Relaxed structures: HfZrO4

A uniaxial stress strained HfZrO4 along [001]. Positive strain is tensile. Indices refer to the conventional cell of the ordered crystal (Pmmn). On the tetragonal axes of the simpler crystal in which Hf and Zr aren't told apart, [001] is of the type <001>. The atoms and the rest of the lattice relaxed, so that the only stress is the imposed one.

HfZrO4 (Pmmn), -0.8% uniaxial strain along [001], relaxed in PBE (VASP):
{"group": "Pmmn", "origin": 2, "cell": {"a": 3.608, "b": 3.608, "c": 10.425}, "sites": [["Hf", "2a", 0.25, 0.25, 0.3758], ["O", "2b", 0.25, 0.75, 0.2251], ["O", "2b", 0.25, 0.75, 0.4733], ["O", "2b", 0.25, 0.75, 0.7215], ["O", "2b", 0.25, 0.75, 0.9733], ["Zr", "2a", 0.25, 0.25, 0.8742]]}

HfZrO4 (Pmmn), +0.8% uniaxial strain along [001], relaxed in PBE (VASP):
{"group": "Pmmn", "origin": 2, "cell": {"a": 3.602, "b": 3.603, "c": 10.594}, "sites": [["Hf", "2a", 0.25, 0.25, 0.3759], ["O", "2b", 0.25, 0.75, 0.2228], ["O", "2b", 0.25, 0.75, 0.471], ["O", "2b", 0.25, 0.75, 0.7191], ["O", "2b", 0.25, 0.75, 0.971], ["Zr", "2a", 0.25, 0.25, 0.8741]]}

HfZrO4 (Pmmn), +1.6% uniaxial strain along [001], relaxed in PBE (VASP):
{"group": "Pmmn", "origin": 2, "cell": {"a": 3.6, "b": 3.6, "c": 10.678}, "sites": [["Hf", "2a", 0.25, 0.25, 0.3759], ["O", "2b", 0.25, 0.75, 0.2218], ["O", "2b", 0.25, 0.75, 0.4699], ["O", "2b", 0.25, 0.75, 0.718], ["O", "2b", 0.25, 0.75, 0.9698], ["Zr", "2a", 0.25, 0.25, 0.8741]]}

HfZrO4 (Pmmn), +1.6% uniaxial strain along [001], other dimensions held, relaxed in PBE (VASP):
{"group": "Pmmn", "origin": 2, "cell": {"a": 3.605, "b": 3.606, "c": 10.678}, "sites": [["Hf", "2a", 0.25, 0.25, 0.3759], ["O", "2b", 0.25, 0.75, 0.2216], ["O", "2b", 0.25, 0.75, 0.4697], ["O", "2b", 0.25, 0.75, 0.7178], ["O", "2b", 0.25, 0.75, 0.9696], ["Zr", "2a", 0.25, 0.25, 0.8741]]}
